Relaxed structures: HfGe2

Films of HfGe2 with (100) faces were cut to different thicknesses. Each has the bulk's composition, and bare surfaces. The in-plane lattice was held at the bulk's, and all atoms relaxed.

The (100) surface of HfGe2 (Cmcm), 3.8 Å film, relaxed in r2SCAN:
12
Lattice="15.0534 0 0 0 3.7469 0 0 0 14.8907" pbc="T T F"
Ge 14.229 0.937 5.315
Ge 0.825 2.81 5.315
Ge 4.181 0.937 6.701
Ge 10.872 2.81 6.701
Hf 1.504 0.937 7.127
Hf 13.55 2.81 7.127
Hf 9.031 0.937 7.763
Hf 6.023 2.81 7.763
Ge 11.708 0.937 8.189
Ge 3.346 2.81 8.189
Ge 6.702 0.937 9.576
Ge 8.351 2.81 9.576

The (100) surface of HfGe2 (Cmcm), 3.8 Å film, relaxed in PBEsol:
12
Lattice="14.7469 0 0 0 3.7462 0 0 0 14.8907" pbc="T T F"
Ge 13.884 0.937 5.569
Ge 0.863 2.81 5.569
Ge 4.029 0.937 6.658
Ge 10.717 2.81 6.658
Hf 1.424 0.937 7.386
Hf 13.323 2.81 7.386
Hf 8.797 0.937 7.505
Hf 5.95 2.81 7.505
Ge 11.403 0.937 8.233
Ge 3.344 2.81 8.233
Ge 6.51 0.937 9.322
Ge 8.236 2.81 9.322

The (100) surface of HfGe2 (Cmcm), 5.7 Å film, relaxed in r2SCAN (doubtful: the cell's symmetry or starting geometry may have kept it from a lower structure):
18
Lattice="15.0534 0 0 0 3.7469 0 0 0 16.7814" pbc="T T F"
Ge 4.033 0.937 6.461
Hf 8.911 0.937 6.516
Hf 6.142 2.81 6.516
Ge 11.021 2.81 6.461
Ge 14.276 0.937 6.586
Ge 0.777 2.81 6.586
Hf 1.861 0.937 8.391
Ge 6.587 0.937 8.391
Ge 11.044 0.937 8.391
Ge 4.009 2.81 8.391
Ge 8.467 2.81 8.391
Hf 13.193 2.81 8.391
Ge 14.276 0.937 10.195
Ge 0.777 2.81 10.195
Ge 4.033 0.937 10.321
Hf 8.911 0.937 10.266
Hf 6.142 2.81 10.266
Ge 11.021 2.81 10.321

The (100) surface of HfGe2 (Cmcm), 5.7 Å film, relaxed in PBEsol (doubtful: the cell's symmetry or starting geometry may have kept it from a lower structure):
18
Lattice="14.7469 0 0 0 3.7462 0 0 0 16.7814" pbc="T T F"
Ge 3.902 0.937 6.484
Hf 8.728 0.937 6.529
Ge 13.934 0.937 6.476
Ge 0.813 2.81 6.476
Hf 6.019 2.81 6.529
Ge 10.845 2.81 6.484
Hf 1.636 0.937 8.391
Ge 6.396 0.937 8.391
Ge 10.934 0.937 8.391
Ge 3.812 2.81 8.391
Ge 8.351 2.81 8.391
Hf 13.111 2.81 8.391
Ge 3.902 0.937 10.297
Hf 8.728 0.937 10.252
Ge 13.934 0.937 10.306
Ge 0.813 2.81 10.306
Hf 6.019 2.81 10.252
Ge 10.845 2.81 10.297

The (100) surface of HfGe2 (Cmcm), 7.6 Å film, relaxed in r2SCAN:
24
Lattice="15.0534 0 0 0 3.7469 0 0 0 18.6721" pbc="T T F"
Ge 14.27 0.937 6.156
Ge 0.784 2.81 6.156
Ge 4.047 0.937 6.509
Ge 11.006 2.81 6.509
Hf 8.86 0.937 6.83
Hf 6.194 2.81 6.83
Hf 1.666 0.937 8.09
Hf 13.387 2.81 8.09
Ge 11.187 0.937 8.298
Ge 3.867 2.81 8.298
Ge 6.611 0.937 8.755
Ge 8.443 2.81 8.755
Ge 14.137 0.937 9.917
Ge 0.916 2.81 9.917
Ge 3.66 0.937 10.374
Ge 11.394 2.81 10.374
Hf 9.193 0.937 10.582
Hf 5.86 2.81 10.582
Hf 1.333 0.937 11.842
Hf 13.721 2.81 11.842
Ge 11.574 0.937 12.163
Ge 3.479 2.81 12.163
Ge 6.743 0.937 12.516
Ge 8.311 2.81 12.516

The (100) surface of HfGe2 (Cmcm), 7.6 Å film, relaxed in PBEsol:
24
Lattice="14.7469 0 0 0 3.7462 0 0 0 18.6721" pbc="T T F"
Ge 13.924 0.937 6.208
Ge 0.822 2.81 6.208
Ge 3.918 0.937 6.512
Ge 10.829 2.81 6.512
Hf 8.707 0.937 6.749
Hf 6.039 2.81 6.749
Hf 1.544 0.937 8.191
Hf 13.203 2.81 8.191
Ge 11.028 0.937 8.308
Ge 3.719 2.81 8.308
Ge 6.426 0.937 8.631
Ge 8.321 2.81 8.631
Ge 13.799 0.937 10.041
Ge 0.948 2.81 10.041
Ge 3.654 0.937 10.364
Ge 11.093 2.81 10.364
Hf 8.917 0.937 10.481
Hf 5.83 2.81 10.481
Hf 1.334 0.937 11.923
Hf 13.413 2.81 11.923
Ge 11.292 0.937 12.16
Ge 3.455 2.81 12.16
Ge 6.551 0.937 12.464
Ge 8.196 2.81 12.464

The (100) surface of HfGe2 (Cmcm), 9.5 Å film, relaxed in r2SCAN (doubtful: the cell's symmetry or starting geometry may have kept it from a lower structure):
30
Lattice="15.0534 0 0 0 3.7469 0 0 0 20.5628" pbc="T T F"
Ge 14.259 0.937 6.391
Ge 0.794 2.81 6.391
Ge 3.919 0.937 6.485
Ge 11.134 2.81 6.485
Hf 9.018 0.937 6.62
Hf 6.035 2.81 6.62
Ge 11.272 0.937 8.311
Ge 3.782 2.81 8.311
Hf 1.615 0.937 8.382
Ge 6.594 0.937 8.417
Ge 8.459 2.81 8.417
Hf 13.438 2.81 8.382
Ge 3.778 0.937 10.281
Hf 9.087 0.937 10.281
Ge 14.155 0.937 10.281
Ge 0.898 2.81 10.281
Hf 5.967 2.81 10.281
Ge 11.275 2.81 10.281
Ge 6.594 0.937 12.146
Ge 8.459 2.81 12.146
Hf 1.615 0.937 12.181
Hf 13.438 2.81 12.181
Ge 11.272 0.937 12.252
Ge 3.782 2.81 12.252
Hf 9.018 0.937 13.943
Hf 6.035 2.81 13.943
Ge 3.919 0.937 14.078
Ge 11.134 2.81 14.078
Ge 14.259 0.937 14.172
Ge 0.794 2.81 14.172

The (100) surface of HfGe2 (Cmcm), 9.5 Å film, relaxed in PBEsol (doubtful: the cell's symmetry or starting geometry may have kept it from a lower structure):
30
Lattice="14.7469 0 0 0 3.7462 0 0 0 20.5628" pbc="T T F"
Ge 13.921 0.937 6.384
Ge 0.826 2.81 6.384
Ge 3.812 0.937 6.488
Ge 10.935 2.81 6.488
Hf 8.821 0.937 6.617
Hf 5.926 2.81 6.617
Ge 11.063 0.937 8.323
Ge 3.684 2.81 8.323
Hf 1.538 0.937 8.391
Ge 6.428 0.937 8.417
Ge 8.319 2.81 8.417
Hf 13.209 2.81 8.391
Ge 3.691 0.937 10.281
Hf 8.888 0.937 10.281
Ge 13.837 0.937 10.281
Ge 0.91 2.81 10.281
Hf 5.859 2.81 10.281
Ge 11.056 2.81 10.281
Ge 6.428 0.937 12.145
Ge 8.319 2.81 12.145
Hf 1.538 0.937 12.172
Ge 11.063 0.937 12.24
Ge 3.684 2.81 12.24
Hf 13.209 2.81 12.172
Hf 8.821 0.937 13.946
Hf 5.926 2.81 13.946
Ge 3.812 0.937 14.075
Ge 10.935 2.81 14.075
Ge 13.921 0.937 14.178
Ge 0.826 2.81 14.178
